Computed properties of VHfTaS6 (R-3)

VHfTaS6 was built from VHfTaSe6 (R3; itself made from HfSe2 by substitution) by replacing Se by S, then rearranging the V and Hf atoms into a pattern of space group R-3.

r2SCAN+D3(BJ): meta-GGA DFT (VASP), gave the structure
rev-vdW-DF2: plane-wave DFT (VASP), relaxed for itself

Computing times, on virtual CPUs of a shared Intel Xeon server
Method | k-points | One run
r2SCAN+D3(BJ) (VASP) | 6×6×6 | not given
r2SCAN+D3(BJ) (GPAW) | 6×6×6 | 60 min on 8 CPUs
rev-vdW-DF2 (VASP) | 6×6×6 | not given
HSE06+D3(BJ) (VASP) | 4×4×4 | not given
PBEsol+DMFT (w2dynamics) | 6×6×6 | not given
One run is the wall time to compute the 18-atom cell from scratch, at fixed geometry with those k-points, plus any analysis of its bands, orbitals and charges, which differs between methods. DMFT's k-points and times are for primitive cells, which can have fewer atoms, and one run covers its bands and all the iterations of its loop.

r2SCAN+D3(BJ) tends to overstate a metal's moments. The formation energy's elemental references include the S8 molecule. The density of states is a broadened average over interpolated bands, and can be 20% or more from the value at the Fermi level itself. The spins were started parallel, and another order may lie lower.

The crystal is trigonal (R-3). Its primitive cell in fractional coordinates:
a, b, c = 5.995, 5.995, 12.111 Å; α, β, γ = 104.33°, 75.67°, 120°
V 0.9998 0.0002 0.0005
V 0.1667 0.8333 0.4999
Hf 0.5 0.5 0.5
Hf 0.6666 0.3334 0.0003
S 0.1995 0.1153 0.3759
S 0.7094 0.6352 0.876
S 0.2818 0.3733 0.1245
S 0.8018 0.8833 0.6243
S 0.5399 0.8005 0.3759
S 0.0498 0.2906 0.876
S 0.6267 0.0329 0.1245
S 0.1167 0.5428 0.6243
S 0.8847 0.4601 0.3759
S 0.3648 0.9502 0.876
S 0.9671 0.7182 0.1245
S 0.4572 0.1982 0.6243
Ta 0.3333 0.6667 0
Ta 0.8332 0.1668 0.5004

Formation energy (eV/atom): r2SCAN+D3(BJ) gives −1.412, rev-vdW-DF2 gives −1.283
Spin moment per atom (μB): r2SCAN+D3(BJ) gives 0.22, rev-vdW-DF2 gives 0.21
Volume per atom (Å³): r2SCAN+D3(BJ) gives 20.07, rev-vdW-DF2 gives 19.64
Density of states within 0.4 eV of E_F (states/eV per atom): r2SCAN+D3(BJ) gives 0.36, rev-vdW-DF2 gives 0.45

It has no band gap in r2SCAN+D3(BJ), and the states at the Fermi level are mainly V d. Dynamical mean-field theory (PBEsol+DMFT in w2dynamics; U = 4.9 eV and J = 0.64 eV on V d; a static U of 3 eV on S p) describes the paramagnet at 600 K. Such results depend on U and J, and some true Mott insulators stay metals. The paramagnet is a metal whose quasiparticles are damped, so its mass enhancement is rough. It has a mass enhancement of 3.3 and unscreened d moments of up to 1.8 μB.